Relaxed structures: Hf5Al2C3

In Hf5Al2C3, one C atom in 9 (site 2 of 2) was replaced by N or S. All runs used one cell of 30 atoms, in which the atoms and the lattice relaxed.

N substituting for C (site 2 of 2) in Hf5Al2C3 (R-3m), 1 in 9, relaxed in PBE (VASP):
{"group": "C2/m", "cell": {"a": 5.677, "b": 9.833, "c": 17.065, "beta": 96.36}, "sites": [["Al", "4i", 0.0961, 0.5, 0.7899], ["Al", "8j", 0.0968, 0.1669, 0.7899], ["C", "4g", 0, 0.3333, 0], ["C", "4i", 0.1394, 0, 0.4182], ["C", "8j", 0.1393, 0.3333, 0.4182], ["Hf", "2d", 0, 0.5, 0.5], ["Hf", "4h", 0, 0.1667, 0.5], ["Hf", "4i", 0.1917, 0.5, 0.0734], ["Hf", "4i", 0.2171, 0, 0.6513], ["Hf", "8j", 0.1907, 0.1663, 0.0734], ["Hf", "8j", 0.2172, 0.3333, 0.6513], ["N", "2a", 0, 0, 0]]}

S substituting for C (site 2 of 2) in Hf5Al2C3 (R-3m), 1 in 9, relaxed in PBE (VASP):
{"group": "C2/m", "cell": {"a": 5.737, "b": 9.936, "c": 17.099, "beta": 96.43}, "sites": [["Al", "4i", 0.1016, 0.5, 0.787], ["Al", "8j", 0.0926, 0.1637, 0.787], ["C", "4g", 0, 0.3333, 0], ["C", "4i", 0.1395, 0, 0.4187], ["C", "8j", 0.1394, 0.3333, 0.4186], ["Hf", "2d", 0, 0.5, 0.5], ["Hf", "4h", 0, 0.1667, 0.5], ["Hf", "4i", 0.1713, 0.5, 0.0785], ["Hf", "4i", 0.217, 0, 0.6502], ["Hf", "8j", 0.2037, 0.1775, 0.0785], ["Hf", "8j", 0.2169, 0.3333, 0.6502], ["S", "2a", 0, 0, 0]]}
